Relaxed structures: CdI2

Sheets with different numbers of (0001) layers were taken from layered CdI2, stacked as in the bulk. Each sheet stands free in vacuum, and its atoms and in-plane lattice relaxed.

A sheet of CdI2 (P-3m1), 1 layer, relaxed in PBE+D3(BJ) (GPAW):
3
Lattice="4.2406 0 0 -2.1203 3.6725 0 0 0 16.4604" pbc="T T F"
I 2.12 1.224 6.493
Cd 0 0 8.23
I 0 2.448 9.968

A sheet of CdI2 (P-3m1), 2 layers, relaxed in PBE+D3(BJ) (GPAW):
6
Lattice="4.2391 0 0 -2.1195 3.6711 0 0 0 23.2851" pbc="T T F"
I 2.12 1.224 6.477
Cd 0 0 8.213
I 0 2.447 9.946
I 0 0 13.34
Cd 2.12 1.224 15.072
I 0 2.447 16.809
